Computed properties of Gd2EuO3 (Imm2)

The starting structure is that of GdO (F-43m), with 1/3 of the Gd replaced by Eu in one ordered arrangement.

How was it computed?
The DFT code relaxed the cell in PBE, with the DFT code's soft PAW datasets, plane waves to 420 eV, Gaussian smearing of 0.1 eV. A copy was also relaxed with the machine-learned potential MACE-MPA-0.

Computing times, on virtual CPUs of a shared Intel Xeon (Granite Rapids) server
Method | k-points | One run
PBE | 9×6×3 | 1.7 min on 12 CPUs
HSE03 | 5×4×2 | 4.1 min on 16 CPUs
MACE-MPA-0 | n/a | under 1 s on 1 CPU
One run is the wall time to compute the 12-atom cell from scratch, at fixed geometry with those k-points, plus any analysis of its bands, orbitals and charges, which differs between methods.

The density of states is a broadened average over interpolated bands, and can be 20% or more from the value at the Fermi level itself. PBE: Without U the 4f levels lie too near the Fermi level. Bulk Gd2EuO3 was computed with one antiparallel order, which can lower its symmetry. At its relaxed geometry under PBE, the parallel order ends about 25 meV per magnetic atom higher, and no other order was tried.

Where are the atoms?
data_Gd2EuO3
_symmetry_space_group_name_H-M 'Imm2'
_symmetry_Int_Tables_number 44
_cell_length_a 3.831
_cell_length_b 11.483
_cell_length_c 5.419
_cell_angle_alpha 90
_cell_angle_beta 90
_cell_angle_gamma 90
loop_
_atom_site_label
_atom_site_fract_x
_atom_site_fract_y
_atom_site_fract_z
O1 0 0.1749 0.7381
O2 0.5 0 0.2736
Eu1 0 0 0.0011
Gd1 0 0.3329 0.9996

What is known of its stability?
At 0 K, MACE-MPA-0 finds no imaginary vibration in a supercell of 48 atoms.

What does the calculation predict?
Property | Method and value
Formation energy (eV/atom) | PBE gives −2.715, MACE-MPA-0 gives −2.916
Volume per atom (Å³) | PBE gives 19.86, MACE-MPA-0 gives 19.85
Bulk modulus (GPa) | MACE-MPA-0 gives 78
Density of states within 0.4 eV of E_F (states/eV per atom) | PBE gives 0.66

It has no band gap in PBE. r2SCAN in a DFT program has no result, as it didn't converge within the allowed steps.